Relaxed structures: GeSiO4

Biaxial strain was applied to GeSiO4 in the (100) plane. Positive strain is tensile. Indices refer to the conventional cell of the ordered crystal (Cmmm). On the tetragonal axes of the simpler crystal in which Si and Ge aren't told apart, (100) is of the type {110}. The atoms and the rest of the lattice relaxed, so that the only stress is the imposed one.

GeSiO4 (Cmmm), -2% biaxial strain in the (100) plane, relaxed in PBEsol (VASP):
{"group": "Cmmm", "cell": {"a": 6.007, "b": 6.108, "c": 2.729}, "sites": [["Ge", "2c", 0, 0.5, 0.5], ["O", "4h", 0.1869, 0, 0.5], ["O", "4i", 0, 0.2959, 0], ["Si", "2a", 0, 0, 0]]}

GeSiO4 (Cmmm), -1% biaxial strain in the (100) plane, relaxed in PBEsol (VASP):
{"group": "Cmmm", "cell": {"a": 6.068, "b": 6.085, "c": 2.757}, "sites": [["Ge", "2c", 0, 0.5, 0.5], ["O", "4h", 0.1864, 0, 0.5], ["O", "4i", 0, 0.2964, 0], ["Si", "2a", 0, 0, 0]]}

GeSiO4 (Cmmm), +1% biaxial strain in the (100) plane, relaxed in PBEsol (VASP):
{"group": "Cmmm", "cell": {"a": 6.041, "b": 6.19, "c": 2.813}, "sites": [["Ge", "2c", 0, 0.5, 0.5], ["O", "4g", 0.2027, 0.5, 0], ["O", "4j", 0, 0.1854, 0.5], ["Si", "2a", 0, 0, 0]]}

GeSiO4 (Cmmm), +2% biaxial strain in the (100) plane, relaxed in PBEsol (VASP):
{"group": "Cmmm", "cell": {"a": 6.02, "b": 6.252, "c": 2.841}, "sites": [["Ge", "2c", 0, 0.5, 0.5], ["O", "4g", 0.2023, 0.5, 0], ["O", "4j", 0, 0.1848, 0.5], ["Si", "2a", 0, 0, 0]]}

GeSiO4 (Cmmm), +2% biaxial strain in the (100) plane, other dimensions held, relaxed in PBEsol (VASP):
{"group": "Cmmm", "cell": {"a": 6.062, "b": 6.252, "c": 2.841}, "sites": [["Ge", "2c", 0, 0.5, 0.5], ["O", "4g", 0.2021, 0.5, 0], ["O", "4j", 0, 0.1845, 0.5], ["Si", "2a", 0, 0, 0]]}
